Relaxed structures: Ge2SSe

One point defect at a time was put into Ge2SSe: Se-on-S antisite (site 1 of 2); Ge interstitial. The perfect cell has 32 atoms. Its lattice was held, and the atoms relaxed.

Ge2SSe (Pmn21), relaxed in rev-vdW-DF2 (VASP):
{"group": "Pmn2_1", "cell": {"a": 3.785, "b": 21.612, "c": 4.366}, "sites": [["Ge", "2a", 0, 0.0653, 0.6003], ["Ge", "2a", 0, 0.3121, 0.9035], ["Ge", "2a", 0, 0.5609, 0.6292], ["Ge", "2a", 0, 0.8133, 0.8672], ["S", "2a", 0, 0.2008, 0.0021], ["S", "2a", 0, 0.4512, 0.4977], ["Se", "2a", 0, 0.6968, 0.0014], ["Se", "2a", 0, 0.9471, 0.4986]]}

A neutral Se-on-S antisite (site 1 of 2) in Ge2SSe (Pmn21), 32-atom cell, relaxed in rev-vdW-DF2 (VASP):
32
Lattice="-3.7854 0 -4.3657 3.7854 0 -4.3657 0 -21.6115 0" pbc="T T T"
Ge 0 -14.9 -8.304
Ge 0 -4.019 -8.157
Ge 0 -9.407 -7.141
Ge 0 -20.203 -6.993
Se 0 -11.917 -6.588
Se 0 -1.149 -6.545
Ge -1.891 -6.736 -6.136
Ge 1.891 -6.736 -6.136
Ge -1.893 -17.597 -5.968
Ge 1.893 -17.597 -5.968
Ge -1.953 -12.105 -4.866
Ge 1.953 -12.105 -4.866
Ge -1.892 -1.419 -4.809
Ge 1.892 -1.419 -4.809
Se -1.892 -20.479 -4.363
Se 1.892 -20.479 -4.363
S 0 -17.29 -4.375
S -1.879 -9.721 -4.363
S 1.879 -9.721 -4.363
Se 0 -6.54 -4.38
Ge 0 -14.887 -3.939
Ge 0 -4.022 -3.795
Ge 0 -9.469 -2.743
Ge 0 -20.203 -2.625
Se -1.889 -15.082 -2.181
Se 1.889 -15.082 -2.181
S -1.894 -4.332 -2.202
S 1.894 -4.332 -2.202
Se 0 -1.148 -2.18
S 0 -11.846 -2.14
S 0 -17.305 -0.004
Se 0 -6.54 -0.021

A neutral Ge interstitial in Ge2SSe (Pmn21), 32-atom cell, relaxed in rev-vdW-DF2 (VASP):
33
Lattice="-3.7854 0 -4.3657 3.7854 0 -4.3657 0 -21.6115 0" pbc="T T T"
Ge 0.003 -14.809 -8.388
Ge 0.209 -4.581 -8.041
Ge 0.073 -9.716 -7.275
Ge -0.082 -20.119 -6.931
S 0.058 -12.059 -6.69
Se -0.083 -1.077 -6.532
Ge -1.749 -7.479 -6.307
Ge 2.011 -7.041 -6.255
Ge -1.9 -17.558 -6.003
Ge 1.894 -17.529 -6.014
S -2.284 -3.673 -5.363
Ge -1.84 -12.341 -5.103
Ge 1.981 -12.29 -5.1
Ge 1.796 -1.238 -4.751
Se 0.051 -6.817 -4.696
Ge -1.965 -1.039 -4.685
S 1.994 -9.914 -4.555
S -1.832 -9.965 -4.533
Se -3.579 -6.934 -4.528
S 0.008 -17.194 -4.436
Se 1.807 -20.326 -4.33
Se -1.957 -20.1 -4.321
Ge 0.016 -14.789 -4.013
Ge -0.236 -3.347 -3.647
Ge 0.087 -9.623 -2.98
Ge 1.523 -5.073 -2.92
Ge -0.061 -19.873 -2.608
Se -1.883 -15.042 -2.284
Se 1.903 -15.047 -2.27
S 0.077 -12.011 -2.341
S -1.802 -4.494 -2.106
Se -0.078 -0.832 -2.07
S -0.017 -17.206 -0.063
